Relaxed structures: Ti3NbAl2C2

The amount of Ge in Ti3NbAl2C2 was varied, by putting it in place of one C atom (next to 6 Ti) in cells of 32 and 16 atoms. In each cell the atoms and the lattice relaxed.

Ge substituting for C (next to 6 Ti) in Ti3NbAl2C2 (P3m1), 12.5% Ge, relaxed in PBE (GPAW):
{"group": "P3m1", "cell": {"a": 6.249, "c": 13.849}, "sites": [["Al", "1b", "1/3", "2/3", 0.7431], ["Al", "1c", "2/3", "1/3", 0.2552], ["Al", "3d", 0.1705, 0.341, 0.2488], ["Al", "3d", 0.3404, 0.1702, 0.7499], ["C", "1a", 0, 0, 0.5043], ["C", "3d", 0.5001, 0.0001, 0.9995], ["C", "3d", 0.5001, 0.0002, 0.5038], ["Ge", "1a", 0, 0, 0.9994], ["Nb", "1b", "1/3", "2/3", 0.414], ["Nb", "3d", 0.3319, 0.1659, 0.4128], ["Ti", "1b", "1/3", "2/3", 0.0822], ["Ti", "1c", "2/3", "1/3", 0.5843], ["Ti", "1c", "2/3", "1/3", 0.9175], ["Ti", "3d", 0.1663, 0.3326, 0.5856], ["Ti", "3d", 0.1836, 0.3673, 0.9084], ["Ti", "3d", 0.3666, 0.1833, 0.0911]]}

Ge substituting for C (next to 6 Ti) in Ti3NbAl2C2 (P3m1), 25% Ge, relaxed in PBE (GPAW):
16
Lattice="3.0539 0 0 -1.527 2.6448 0 0 0 29.4807" pbc="T T T"
Ti 0 0 1.149
Al 1.527 0.882 3.42
Nb 0 0 5.712
C 0 1.763 6.994
Ti 1.527 0.882 8.138
Al 0 0 10.426
Ti 1.527 0.882 12.607
Ge 0 1.763 14.733
Ti 0 0 16.862
Al 1.527 0.882 19.038
Nb 0 0 21.324
C 0 1.763 22.608
Ti 1.527 0.882 23.749
Al 0 0 26.038
Ti 1.527 0.882 28.319
C 0 1.763 29.47
